Relaxed structures from a DFT study of interstitial Mo in Dy2O3 (Ia-3)

They can include metastable forms and reference structures, such as a clean host or a free molecule. Learned potentials proposed many of the starting structures, and made any amorphous part.

A periodic cell (Dy64MoO96, charge +3, atomic moments summing to 2.7 μB), relaxed in r2SCAN:
161
Lattice="-10.5989 -10.5989 0 -10.5989 0 -10.5989 0 -10.5989 -10.5989" pbc="T T T"
O -12.24 -12.018 -19.971
O -14.671 -14.257 -19.779
O -17.258 -16.909 -19.711
Dy -13.565 -16.136 -18.561
Mo -13.249 -13.248 -18.548
Dy -12.933 -10.361 -18.535
Dy -16.136 -13.261 -18.232
Dy -10.568 -7.928 -18.192
O -14.479 -11.826 -17.54
O -17.282 -14.896 -17.37
O -9.239 -9.588 -17.385
O -16.956 -19.692 -17.278
O -14.839 -17.413 -17.268
O -11.826 -12.24 -17.318
O -14.257 -14.479 -17.126
O -19.706 -17.281 -16.938
O -12.071 -9.215 -16.9
Dy -13.229 -18.237 -15.866
Dy -15.906 -15.933 -15.879
Dy -18.569 -13.605 -15.868
Dy -10.58 -10.591 -15.863
Dy -7.949 -8.296 -15.902
Dy -13.261 -12.932 -15.661
O -14.415 -19.819 -14.859
O -17.376 -17.258 -14.882
O -9.11 -11.973 -14.857
O -14.412 -9.239 -14.887
O -12.104 -14.547 -14.812
O -11.634 -17.399 -14.525
O -16.909 -14.412 -14.538
O -14.897 -12.071 -14.514
O -9.583 -9.121 -14.539
O -11.639 -6.79 -14.516
O -14.523 -16.94 -14.41
O -19.815 -14.858 -14.407
O -9.225 -14.863 -14.397
O -11.969 -11.658 -14.384
O -6.685 -9.54 -14.408
Dy -15.907 -18.551 -13.591
Dy -10.567 -13.268 -13.56
Dy -2.99 -10.577 -13.28
Dy -12.892 -5.33 -13.27
Dy -18.201 -15.894 -13.248
Dy -12.908 -15.92 -13.217
Dy -13.605 -10.569 -13.227
Dy -8.292 -10.59 -13.245
Dy -10.59 -18.545 -12.906
Dy -15.909 -13.248 -12.887
Dy -5.331 -13.229 -12.937
Dy -10.603 -7.949 -12.902
O -11.974 -20.156 -12.088
O -9.213 -16.957 -12.089
O -14.526 -14.848 -12.102
O -17.281 -11.639 -12.09
O -6.673 -11.634 -12.1
O -11.979 -9.541 -12.104
O -9.239 -6.316 -12.076
O -11.635 -14.413 -11.96
O -20.187 -12.085 -11.959
O -9.559 -12.082 -11.977
O -14.858 -9.107 -11.982
O -4.264 -9.098 -11.972
O -6.358 -6.789 -11.985
O -11.6 -3.827 -11.983
O -17.403 -14.518 -11.657
O -14.403 -11.966 -11.651
O -3.794 -11.95 -11.685
O -9.109 -9.213 -11.657
O -12.082 -17.276 -11.639
O -6.788 -14.523 -11.64
O -12.085 -6.659 -11.61
Dy -13.236 -2.966 -10.837
Dy -10.591 -21.162 -10.618
Dy -7.95 -18.201 -10.595
Dy -15.896 -15.888 -10.602
Dy -10.595 -15.896 -10.589
Dy -13.244 -13.585 -10.594
Dy -18.527 -12.892 -10.629
Dy -7.981 -12.908 -10.621
Dy -15.893 -10.604 -10.594
Dy -10.609 -10.595 -10.597
Dy -5.313 -10.585 -10.613
Dy -13.249 -8.31 -10.61
Dy -2.67 -8.26 -10.631
Dy -7.946 -7.607 -10.608
Dy -10.563 -5.318 -10.606
O -12.097 -11.965 -9.554
O -17.39 -9.216 -9.559
O -6.801 -9.225 -9.564
O -14.427 -6.683 -9.598
O -3.815 -6.661 -9.563
O -9.096 -14.526 -9.548
O -9.084 -3.929 -9.54
O -9.541 -17.403 -9.219
O -14.854 -14.4 -9.233
O -16.951 -12.093 -9.232
O -6.385 -12.104 -9.248
O -11.649 -9.096 -9.227
O -1.059 -9.084 -9.229
O -9.557 -6.788 -9.225
O -11.965 -14.853 -9.101
O -9.237 -11.635 -9.115
O -14.531 -9.546 -9.104
O -3.949 -9.513 -9.094
O -6.678 -6.339 -9.116
O -9.215 -1.002 -9.127
O -12.018 -4.072 -8.958
Dy -10.604 -13.244 -8.286
Dy -15.929 -7.97 -8.306
Dy -5.322 -7.917 -8.29
Dy -10.361 -2.637 -8.265
Dy -7.638 -10.567 -7.969
Dy -2.986 -5.295 -7.954
Dy -8.31 -15.909 -7.949
Dy -18.187 -10.588 -7.95
Dy -12.912 -10.603 -7.944
Dy -8.26 -5.331 -7.929
Dy -10.577 -7.98 -7.609
Dy -5.295 -2.655 -7.613
O -14.532 -11.644 -6.798
O -9.221 -9.559 -6.783
O -11.95 -6.385 -6.805
O -1.367 -6.352 -6.794
O -6.661 -4.263 -6.784
O -9.546 -14.403 -6.666
O -11.644 -12.097 -6.666
O -6.341 -9.11 -6.674
O -4.249 -6.802 -6.672
O -9.513 -3.794 -6.65
O -6.814 -11.969 -6.359
O -6.802 -1.372 -6.35
O -12.084 -9.237 -6.336
O -9.098 -6.673 -6.335
O -3.801 -3.933 -6.344
Dy -10.604 -15.893 -5.305
Dy -13.254 -12.912 -5.305
Dy -15.902 -10.601 -5.309
Dy -10.601 -10.608 -5.296
Dy -5.335 -10.58 -5.292
Dy -7.952 -8.291 -5.291
Dy -2.649 -7.588 -5.288
Dy -10.585 -5.313 -5.286
Dy -5.29 -5.303 -5.302
Dy -7.917 -2.99 -5.278
O -9.094 -11.979 -4.242
O -6.79 -6.685 -4.241
O -1.495 -3.932 -4.247
O -9.541 -9.109 -3.913
O -6.339 -3.816 -3.921
O -4.263 -1.485 -3.938
O -11.971 -11.649 -3.796
O -6.659 -9.582 -3.822
O -3.92 -6.357 -3.795
Dy -10.588 -13.249 -3.011
Dy -5.295 -7.949 -2.997
Dy -8.296 -10.603 -2.65
Dy -7.607 -5.308 -2.653
O -3.93 -4.24 -1.515
O -6.316 -6.777 -1.36
O -9.121 -9.239 -1.016
Dy -5.319 -5.307 -0.035

A periodic cell (Dy64MoO96, charge +5, atomic moments summing to 0.9 μB), relaxed in r2SCAN:
161
Lattice="-10.5989 -10.5989 0 -10.5989 0 -10.5989 0 -10.5989 -10.5989" pbc="T T T"
O -12.348 -12.044 -19.904
O -17.249 -16.893 -19.729
O -14.578 -13.902 -19.743
Mo -13.249 -13.248 -18.548
Dy -10.565 -7.936 -18.19
O -14.45 -11.89 -17.637
O -17.263 -14.917 -17.375
O -11.919 -12.594 -17.354
O -9.248 -9.604 -17.368
O -16.952 -19.678 -17.284
O -14.821 -17.4 -17.266
O -14.149 -14.453 -17.193
O -19.705 -17.294 -16.944
O -12.092 -9.276 -16.893
Dy -15.937 -15.979 -15.853
Dy -18.578 -13.619 -15.854
Dy -7.938 -8.298 -15.903
Dy -13.222 -18.252 -15.85
Dy -10.545 -10.539 -15.797
Dy -13.314 -12.989 -15.559
O -14.417 -19.818 -14.861
O -17.379 -17.266 -14.878
O -9.114 -11.967 -14.851
O -14.427 -9.241 -14.892
O -12.123 -14.567 -14.79
O -11.634 -17.393 -14.526
O -16.893 -14.424 -14.544
O -14.94 -12.061 -14.514
O -9.573 -9.115 -14.526
O -11.64 -6.803 -14.513
O -14.527 -16.947 -14.406
O -19.806 -14.866 -14.409
O -9.233 -14.852 -14.405
O -11.993 -11.674 -14.431
O -6.684 -9.543 -14.405
Dy -15.906 -18.563 -13.581
Dy -10.568 -13.27 -13.554
Dy -2.979 -10.569 -13.302
Dy -12.881 -5.343 -13.278
Dy -18.195 -15.898 -13.241
Dy -12.92 -15.928 -13.196
Dy -13.616 -10.555 -13.22
Dy -8.275 -10.598 -13.229
Dy -10.591 -18.533 -12.917
Dy -15.923 -13.247 -12.874
Dy -5.33 -13.227 -12.944
Dy -10.601 -7.956 -12.893
O -11.971 -20.149 -12.092
O -9.214 -16.954 -12.093
O -14.533 -14.839 -12.103
O -17.29 -11.631 -12.089
O -6.665 -11.645 -12.094
O -11.985 -9.544 -12.112
O -9.23 -6.325 -12.08
O -11.636 -14.413 -11.956
O -20.203 -12.072 -11.954
O -9.561 -12.088 -11.98
O -14.857 -9.095 -11.985
O -4.265 -9.104 -11.972
O -6.356 -6.792 -11.983
O -11.558 -3.837 -11.984
O -17.415 -14.512 -11.654
O -14.41 -11.958 -11.656
O -3.776 -11.93 -11.709
O -9.103 -9.219 -11.657
O -12.081 -17.278 -11.637
O -6.784 -14.529 -11.648
O -12.07 -6.657 -11.606
Dy -7.961 -18.198 -10.595
Dy -15.896 -15.886 -10.599
Dy -10.599 -15.894 -10.588
Dy -13.243 -13.579 -10.591
Dy -18.519 -12.878 -10.644
Dy -7.996 -12.92 -10.62
Dy -15.897 -10.591 -10.593
Dy -10.612 -10.601 -10.596
Dy -5.321 -10.585 -10.622
Dy -13.245 -8.303 -10.613
Dy -2.677 -8.245 -10.648
Dy -7.934 -7.617 -10.607
Dy -10.523 -5.353 -10.64
O -12.1 -11.961 -9.55
O -17.391 -9.203 -9.554
O -6.795 -9.23 -9.565
O -3.817 -6.657 -9.565
O -14.406 -6.622 -9.605
O -9.097 -14.533 -9.544
O -9.084 -3.94 -9.546
O -9.545 -17.418 -9.214
O -14.852 -14.399 -9.236
O -16.96 -12.084 -9.236
O -6.407 -12.107 -9.248
O -11.654 -9.093 -9.233
O -1.078 -9.096 -9.232
O -9.549 -6.793 -9.225
O -11.962 -14.852 -9.097
O -9.243 -11.635 -9.117
O -14.533 -9.519 -9.107
O -3.97 -9.493 -9.102
O -6.677 -6.34 -9.116
O -9.234 -0.981 -9.123
O -12.047 -4.008 -8.861
Dy -10.606 -13.241 -8.279
Dy -15.932 -7.962 -8.308
Dy -5.328 -7.899 -8.282
Dy -10.27 -2.665 -8.279
Dy -8.315 -15.917 -7.953
Dy -7.655 -10.552 -7.978
Dy -2.391 -10.294 -7.971
Dy -2.981 -5.296 -7.957
Dy -18.182 -10.58 -7.946
Dy -12.917 -10.602 -7.942
Dy -13.508 -5.604 -7.928
Dy -8.244 -5.346 -7.922
Dy -5.628 -13.234 -7.62
Dy -10.57 -8 -7.617
Dy -5.293 -2.657 -7.62
O -14.535 -11.645 -6.802
O -9.221 -9.558 -6.783
O -11.928 -6.405 -6.798
O -1.365 -6.379 -6.792
O -6.655 -4.264 -6.782
O -9.537 -14.413 -6.663
O -11.645 -12.098 -6.663
O -6.349 -9.105 -6.674
O -4.245 -6.805 -6.666
O -9.492 -3.791 -6.652
O -6.814 -11.958 -6.353
O -6.802 -1.365 -6.356
O -12.081 -9.241 -6.334
O -9.103 -6.668 -6.334
O -3.798 -3.937 -6.349
Dy -13.255 -12.918 -5.308
Dy -15.898 -10.603 -5.312
Dy -10.602 -10.611 -5.3
Dy -5.376 -10.545 -5.259
Dy -7.964 -8.281 -5.292
Dy -2.654 -7.595 -5.286
Dy -10.578 -5.313 -5.278
Dy -5.287 -5.297 -5.303
Dy -0.002 -5.307 -5.306
Dy -7.902 -2.978 -5.279
O -9.082 -11.985 -4.245
O -6.795 -6.679 -4.243
O -1.489 -3.94 -4.243
O -9.543 -9.106 -3.916
O -6.338 -3.81 -3.919
O -4.263 -1.485 -3.943
O -11.964 -11.658 -3.796
O -6.669 -9.573 -3.82
O -3.914 -6.354 -3.787
Dy -10.575 -13.25 -3.025
Dy -5.297 -7.942 -3.006
Dy -8.302 -10.599 -2.659
Dy -7.623 -5.3 -2.67
O -3.905 -4.224 -1.469
O -6.325 -6.783 -1.374
O -9.118 -9.231 -1.021
Dy -2.584 -2.909 -0.34
Dy -5.354 -5.359 -0.103
Dy -10.56 -10.518 -0.046

A periodic cell (Dy32MoO48, charge +4, atomic moments summing to 1.9 μB), relaxed in r2SCAN:
81
Lattice="0 0 -10.5989 0 10.5989 0 10.5989 0 0" pbc="T T T"
O 1.494 6.689 -9.577
O 9.104 9.223 -9.578
O 3.792 1.401 -9.55
O 6.717 4.058 -9.315
O 4.272 9.158 -9.26
O 9.562 1.502 -9.234
O 1.032 3.829 -9.244
O 9.279 6.438 -9.194
O 6.06 6.649 -9.2
O 6.701 0.99 -9.146
O 1.389 9.571 -9.142
O 3.997 4.335 -8.999
Dy 5.308 2.386 -8.304
Dy 0.043 8.022 -8.315
Dy 2.943 0.003 -7.96
Dy 8.338 0.003 -7.96
Dy 2.136 5.302 -7.96
Mo 5.363 5.302 -7.963
Dy 8.058 5.298 -7.957
Dy 0.044 2.581 -7.606
Dy 5.302 8.223 -7.613
O 3.999 6.26 -6.922
O 1.389 1.032 -6.777
O 6.7 9.613 -6.774
O 4.273 1.448 -6.66
O 6.082 3.958 -6.723
O 9.285 4.164 -6.721
O 1.032 6.774 -6.675
O 9.563 9.103 -6.686
O 6.713 6.55 -6.613
O 3.79 9.203 -6.367
O 9.104 1.382 -6.339
O 1.497 3.914 -6.343
Dy 10.593 0.014 -5.296
Dy 2.657 2.313 -5.292
Dy 2.581 7.656 -5.284
Dy 7.986 8.302 -5.312
Dy 7.982 2.954 -5.243
Dy 0.049 5.261 -5.231
Dy 5.286 10.593 -5.24
Dy 5.347 5.371 -5
O 6.783 1.37 -4.26
O 9.066 6.637 -4.324
O 1.484 9.227 -4.273
O 3.824 3.976 -4.25
O 6.357 9.068 -3.953
O 1.041 1.505 -3.928
O 9.527 3.767 -3.914
O 4.189 6.86 -3.934
O 3.916 1.045 -3.801
O 6.688 4.23 -3.76
O 1.344 6.365 -3.793
O 9.194 9.544 -3.841
Dy 5.279 2.599 -2.993
Dy 10.583 7.982 -3.007
Dy 2.29 0 -2.661
Dy 7.613 0.004 -2.659
Dy 2.917 5.301 -2.659
Dy 8.33 5.3 -2.66
Dy 10.581 2.621 -2.314
Dy 5.278 8.006 -2.329
O 6.689 6.375 -1.557
O 9.196 1.06 -1.476
O 1.343 4.237 -1.526
O 3.916 9.558 -1.518
O 6.353 1.538 -1.368
O 4.185 3.74 -1.387
O 9.526 6.838 -1.408
O 1.041 9.096 -1.392
O 3.826 6.628 -1.071
O 6.785 9.232 -1.061
O 1.484 1.374 -1.049
O 9.068 3.964 -0.999
Dy 5.348 5.226 -0.322
Dy 5.288 0.013 -0.081
Dy 0.044 5.341 -0.088
Dy 7.987 7.65 -0.075
Dy 7.982 2.301 -0.011
Dy 2.58 2.944 -0.035
Dy 2.657 8.288 -0.028
Dy 10.594 10.587 -0.023

A periodic cell (Dy64MoO96, charge +6), relaxed in r2SCAN:
161
Lattice="-10.5989 -10.5989 0 -10.5989 0 -10.5989 0 -10.5989 -10.5989" pbc="T T T"
O -12.152 -12.046 -20.102
Mo -19.966 -19.966 -19.967
O -17.309 -16.985 -19.781
O -14.86 -14.428 -19.81
Dy -13.589 -15.918 -18.525
Dy -12.934 -10.66 -18.509
Dy -15.902 -13.25 -18.22
O -9.244 -9.486 -18.006
Dy -10.805 -7.737 -18.012
O -17.27 -14.893 -17.424
O -14.507 -11.656 -17.41
O -16.986 -19.78 -17.308
O -14.893 -17.424 -17.269
O -11.637 -12.089 -17.262
O -19.781 -17.308 -16.986
O -12.069 -9.191 -17.001
O -14.409 -14.538 -16.942
Dy -13.251 -18.22 -15.902
Dy -15.878 -15.877 -15.878
Dy -18.525 -13.589 -15.919
Dy -13.269 -12.946 -15.887
Dy -7.904 -8.243 -15.877
Dy -10.681 -10.65 -15.828
O -14.429 -19.81 -14.859
O -17.425 -17.269 -14.893
O -9.131 -11.961 -14.912
O -14.381 -9.236 -14.869
O -12.104 -14.531 -14.837
O -9.552 -9.084 -14.66
O -11.657 -17.41 -14.506
O -16.943 -14.408 -14.538
O -14.838 -12.104 -14.531
O -11.647 -6.788 -14.542
O -14.539 -16.943 -14.408
O -19.811 -14.859 -14.428
O -9.236 -14.869 -14.381
O -11.968 -11.627 -14.414
O -6.683 -9.522 -14.431
Dy -15.919 -18.525 -13.589
Dy -10.591 -13.256 -13.595
Dy -18.221 -15.902 -13.25
Dy -12.946 -15.887 -13.268
Dy -13.595 -10.591 -13.256
Dy -8.281 -10.604 -13.262
Dy -3.06 -10.59 -13.306
Dy -12.913 -5.299 -13.248
Dy -10.661 -18.509 -12.934
Dy -15.888 -13.268 -12.945
Dy -5.299 -13.248 -12.913
Dy -10.607 -7.946 -12.929
O -12.047 -20.101 -12.152
O -9.192 -17.001 -12.069
O -14.532 -14.837 -12.104
O -17.263 -11.636 -12.089
O -6.656 -11.641 -12.102
O -11.992 -9.541 -12.108
O -9.24 -6.338 -12.106
O -11.628 -14.414 -11.967
O -20.103 -12.151 -12.046
O -9.542 -12.108 -11.991
O -14.913 -9.13 -11.961
O -4.28 -9.073 -11.976
O -6.362 -6.776 -11.987
O -11.63 -3.724 -11.95
O -17.41 -14.506 -11.656
O -9.115 -9.235 -11.694
O -12.089 -17.262 -11.636
O -6.789 -14.542 -11.647
O -14.416 -11.967 -11.627
O -3.724 -11.95 -11.63
O -12.102 -6.656 -11.642
Dy -7.737 -18.012 -10.805
Dy -10.651 -15.828 -10.681
Dy -18.51 -12.934 -10.66
Dy -15.83 -10.68 -10.651
Dy -2.747 -8.256 -10.673
Dy -13.256 -13.594 -10.59
Dy -7.946 -12.928 -10.606
Dy -10.611 -10.61 -10.61
Dy -5.305 -10.616 -10.589
Dy -13.262 -8.28 -10.604
Dy -7.954 -7.626 -10.611
Dy -10.59 -5.305 -10.616
Dy -5.322 -5.304 -10.609
Dy -13.306 -3.06 -10.59
O -9.085 -14.659 -9.552
O -6.775 -9.242 -9.555
O -3.812 -6.667 -9.583
O -12.109 -11.991 -9.541
O -18.003 -9.246 -9.488
O -14.431 -6.682 -9.522
O -9.13 -3.809 -9.523
O -0.678 -9.305 -9.334
O -9.333 -0.678 -9.305
O -9.486 -18.005 -9.246
O -14.869 -14.381 -9.236
O -17.001 -12.069 -9.192
O -6.338 -12.106 -9.239
O -11.694 -9.115 -9.235
O -9.556 -6.775 -9.242
O -11.961 -14.912 -9.131
O -9.236 -11.693 -9.115
O -14.66 -9.552 -9.084
O -3.81 -9.523 -9.13
O -6.675 -6.348 -9.111
O -11.976 -4.279 -9.073
Dy -10.604 -13.262 -8.28
Dy -5.312 -7.952 -8.292
Dy -10.673 -2.747 -8.256
Dy -15.878 -7.903 -8.243
Dy -7.627 -10.61 -7.954
Dy -8.293 -5.311 -7.952
Dy -3.048 -5.274 -7.97
Dy -8.243 -15.878 -7.904
Dy -12.929 -10.606 -7.946
Dy -18.011 -10.804 -7.739
Dy -10.611 -7.954 -7.626
Dy -5.26 -2.711 -7.571
O -14.543 -11.647 -6.788
O -9.243 -9.555 -6.775
O -11.987 -6.361 -6.776
O -6.685 -4.266 -6.788
O -9.523 -14.43 -6.683
O -11.642 -12.101 -6.656
O -6.349 -9.111 -6.675
O -4.267 -6.788 -6.684
O -1.465 -6.204 -6.725
O -9.584 -3.811 -6.667
O -6.777 -11.986 -6.362
O -12.106 -9.239 -6.338
O -9.112 -6.675 -6.348
O -3.813 -3.917 -6.342
O -6.726 -1.465 -6.205
Dy -13.249 -12.913 -5.299
Dy -10.616 -10.589 -5.305
Dy -5.305 -10.609 -5.321
Dy -7.953 -8.292 -5.311
Dy -2.711 -7.571 -5.26
Dy -10.609 -5.321 -5.305
Dy -5.311 -5.31 -5.31
Dy -0.012 -5.246 -5.253
Dy -7.97 -3.048 -5.274
Dy -5.254 -0.011 -5.246
O -9.074 -11.976 -4.279
O -6.789 -6.684 -4.266
O -1.496 -3.922 -4.248
O -6.342 -3.812 -3.917
O -4.248 -1.495 -3.922
O -6.667 -9.583 -3.811
O -9.524 -9.13 -3.81
O -3.917 -6.342 -3.813
O -11.951 -11.63 -3.724
Dy -10.591 -13.306 -3.06
Dy -5.274 -7.97 -3.048
Dy -8.257 -10.673 -2.747
Dy -7.571 -5.259 -2.711
O -6.204 -6.724 -1.465
O -3.922 -4.247 -1.496
O -9.305 -9.334 -0.678
Dy -0.468 -0.467 -0.468
Dy -5.247 -5.253 -0.011

A periodic cell (Dy32MoO48, charge +6), relaxed in r2SCAN:
81
Lattice="0 0 -10.5989 0 10.5989 0 10.5989 0 0" pbc="T T T"
Dy 5.318 0.034 -10.573
Dy 7.989 2.269 -10.584
O 3.819 1.353 -9.515
O 6.905 3.877 -9.504
O 9.068 9.16 -9.489
O 9.597 1.42 -9.229
O 0.841 3.951 -9.157
O 4.063 4.179 -9.204
O 1.429 6.473 -9.181
O 6.215 6.646 -9.186
O 4.256 8.969 -9.172
O 6.691 1.016 -9.089
O 1.419 9.577 -9.137
Dy 3.58 6.139 -8.826
O 9.559 6.136 -8.817
Dy 10.589 8.23 -8.254
Dy 5.354 2.598 -8.241
Dy 8.263 0.018 -7.908
Mo 0.493 5.255 -7.855
Dy 7.549 5.295 -7.901
Dy 3.061 10.573 -7.903
Dy 0.012 2.333 -7.602
Dy 5.477 8.101 -7.47
O 9.552 4.44 -6.964
O 1.439 1.005 -6.751
O 4.011 6.467 -6.765
O 0.847 6.664 -6.672
O 6.766 9.622 -6.665
O 4.298 1.49 -6.64
O 6.436 3.833 -6.642
O 1.389 4.131 -6.642
O 9.605 9.164 -6.613
O 9.12 1.43 -6.339
O 6.856 6.694 -6.299
O 3.88 9.219 -6.279
Dy 2.729 2.32 -5.291
Dy 5.31 5.317 -5.261
Dy 0.024 0.016 -5.201
Dy 5.317 0.013 -5.233
Dy 7.893 2.926 -5.209
Dy 2.731 7.619 -5.232
Dy 8.007 8.302 -5.221
Dy 0.064 5.247 -4.895
O 3.746 3.983 -4.266
O 1.515 9.228 -4.256
O 6.814 1.377 -4.206
O 9.173 6.637 -4.206
O 1.082 1.566 -3.931
O 9.504 3.757 -3.895
O 6.373 9.097 -3.869
O 3.903 1.085 -3.834
O 6.63 4.249 -3.758
O 4.244 6.807 -3.834
O 9.248 9.576 -3.761
O 1.425 6.378 -3.692
Dy 5.288 2.61 -2.986
Dy 0.006 8.022 -2.96
Dy 2.32 0.046 -2.675
Dy 8.223 5.314 -2.67
Dy 7.624 0.01 -2.613
Dy 3.045 5.292 -2.576
Dy 0.007 2.6 -2.289
Dy 5.33 8.008 -2.314
O 9.242 1.05 -1.485
O 1.386 4.24 -1.478
O 6.666 6.394 -1.532
O 3.926 9.565 -1.488
O 4.228 3.722 -1.391
O 1.055 9.126 -1.39
O 6.343 1.511 -1.334
O 9.483 6.889 -1.311
O 9.089 3.98 -1.05
O 1.497 1.371 -1.015
O 6.797 9.233 -0.999
O 3.747 6.534 -0.615
Dy 10.572 5.346 -0.278
Dy 5.581 5.033 -0.219
Dy 2.684 8.459 -0.1
Dy 10.592 10.589 -0.062
Dy 2.7 2.945 0
Dy 7.836 7.67 -0.005

A periodic cell (Dy64MoO96, charge +6), relaxed in r2SCAN:
161
Lattice="-10.5989 -10.5989 0 -10.5989 0 -10.5989 0 -10.5989 -10.5989" pbc="T T T"
O -12.096 -12.017 -20.137
O -14.717 -14.416 -19.806
O -17.256 -16.947 -19.698
Dy -13.636 -15.908 -18.538
Dy -12.951 -10.571 -18.52
Dy -15.889 -13.266 -18.19
Dy -10.614 -7.953 -18.218
O -17.254 -14.876 -17.364
O -14.508 -11.679 -17.359
O -9.238 -9.585 -17.406
O -16.937 -19.686 -17.269
O -14.738 -17.398 -17.266
O -11.624 -12.084 -17.253
O -19.73 -17.283 -16.953
O -14.384 -14.559 -16.923
O -12.122 -9.232 -16.943
Dy -15.903 -15.904 -15.87
Dy -18.549 -13.615 -15.891
Dy -13.249 -12.925 -15.885
Dy -15.889 -10.631 -15.898
Dy -10.612 -10.567 -15.87
Dy -5.321 -10.581 -15.864
Dy -7.97 -8.283 -15.913
Dy -13.311 -18.28 -15.825
Dy -10.559 -15.951 -15.547
O -14.399 -19.83 -14.85
O -17.41 -17.27 -14.856
O -12.046 -14.581 -14.857
O -9.103 -11.982 -14.876
O -14.424 -9.239 -14.838
O -11.68 -17.454 -14.53
O -14.858 -12.135 -14.504
O -9.559 -9.103 -14.529
O -11.695 -6.799 -14.524
O -14.539 -16.978 -14.363
O -19.839 -14.875 -14.357
O -9.193 -14.811 -14.388
O -16.955 -14.442 -14.443
O -11.984 -11.665 -14.394
O -6.692 -9.569 -14.413
Dy -15.935 -18.605 -13.617
Dy -10.607 -13.205 -13.558
Dy -18.216 -15.926 -13.266
Dy -8.291 -10.61 -13.252
Dy -12.986 -5.289 -13.318
Dy -12.914 -15.908 -13.232
Dy -13.6 -10.603 -13.248
Dy -3 -10.604 -13.247
Dy -10.63 -7.997 -12.951
Dy -10.594 -18.563 -12.881
Dy -15.876 -13.229 -12.912
Dy -5.337 -13.236 -12.926
O -14.524 -14.841 -12.153
O -11.965 -20.171 -12.106
O -9.254 -16.925 -12.116
O -17.299 -11.647 -12.119
O -6.686 -11.646 -12.093
O -11.994 -9.545 -12.104
O -9.229 -6.39 -12.088
O -11.697 -14.383 -11.963
O -20.185 -12.07 -12.016
O -9.548 -12.109 -11.977
O -14.878 -9.106 -11.966
O -4.267 -9.1 -11.972
O -6.4 -6.897 -12.024
O -11.678 -3.734 -11.957
O -12.134 -17.281 -11.658
O -12.106 -6.627 -11.664
O -6.786 -14.532 -11.628
O -14.43 -11.982 -11.629
O -3.821 -11.963 -11.647
O -9.129 -9.239 -11.641
O -17.482 -14.655 -11.312
Dy -15.624 -16.199 -10.87
Dy -10.631 -5.276 -10.912
Dy -18.554 -12.747 -10.743
Dy -13.333 -2.915 -10.68
Dy -10.609 -21.151 -10.645
Dy -7.948 -18.202 -10.589
Dy -10.627 -15.899 -10.578
Dy -13.28 -13.608 -10.589
Dy -7.96 -12.932 -10.587
Dy -10.616 -10.662 -10.641
Dy -15.882 -10.578 -10.598
Dy -5.336 -10.602 -10.606
Dy -2.629 -8.354 -10.598
Dy -13.269 -8.287 -10.619
Dy -7.926 -7.671 -10.646
Dy -15.896 -5.303 -10.599
O -12.145 -11.996 -9.558
O -17.389 -9.245 -9.55
O -9.144 -14.534 -9.543
O -6.826 -9.249 -9.548
O -14.383 -6.668 -9.539
O -3.739 -6.75 -9.545
O -11.627 -9.135 -9.266
O -6.579 -6.433 -9.252
O -9.565 -17.401 -9.239
O -15.186 -14.593 -9.225
O -16.982 -12.211 -9.218
O -6.332 -12.135 -9.224
O -1.046 -9.155 -9.228
O -9.73 -6.659 -9.188
O -9.142 -4.126 -9.215
O -9.19 -1.04 -9.169
O -12.061 -14.84 -9.109
O -9.256 -11.646 -9.097
O -14.521 -9.565 -9.126
O -3.944 -9.591 -9.099
Dy -6.949 -4.449 -8.901
O -11.607 -4.484 -8.846
Dy -10.618 -13.267 -8.274
Dy -15.896 -7.955 -8.291
Dy -5.287 -8.011 -8.277
Dy -10.623 -2.377 -8.295
Dy -7.592 -10.671 -7.954
Dy -12.914 -10.624 -7.977
Dy -8.297 -15.905 -7.944
Dy -18.196 -10.569 -7.931
Mo -10.068 -5.345 -7.893
Dy -3.018 -5.33 -7.931
Dy -10.609 -8.259 -7.634
Dy -5.163 -2.486 -7.513
O -11.63 -6.167 -7.006
O -9.185 -9.573 -6.776
O -1.402 -6.356 -6.794
O -6.646 -4.126 -6.823
O -9.558 -14.406 -6.652
O -11.643 -12.062 -6.667
O -14.475 -11.552 -6.741
O -6.333 -9.152 -6.677
O -4.304 -6.787 -6.679
O -9.197 -6.471 -6.668
O -9.748 -3.931 -6.713
O -12.086 -9.178 -6.374
O -3.796 -3.888 -6.358
O -6.776 -12.015 -6.334
O -6.759 -1.357 -6.335
Dy -13.228 -12.893 -5.269
Dy -10.594 -10.633 -5.27
Dy -7.871 -8.317 -5.308
Dy -2.678 -7.621 -5.308
Dy -5.318 -5.291 -5.323
Dy -0.018 -5.32 -5.309
Dy -7.895 -2.969 -5.277
O -9.112 -11.965 -4.269
O -6.866 -6.64 -4.306
O -1.506 -3.921 -4.242
O -9.544 -9.047 -3.965
O -6.7 -9.524 -3.852
O -6.37 -3.776 -3.947
O -4.256 -1.486 -3.922
O -11.968 -11.622 -3.805
O -3.984 -6.33 -3.822
Dy -10.607 -13.237 -3.032
Dy -5.306 -7.95 -2.991
Dy -8.31 -10.554 -2.706
Dy -7.589 -5.3 -2.607
O -3.944 -4.223 -1.502
O -6.34 -6.782 -1.375
O -9.106 -9.227 -1.058
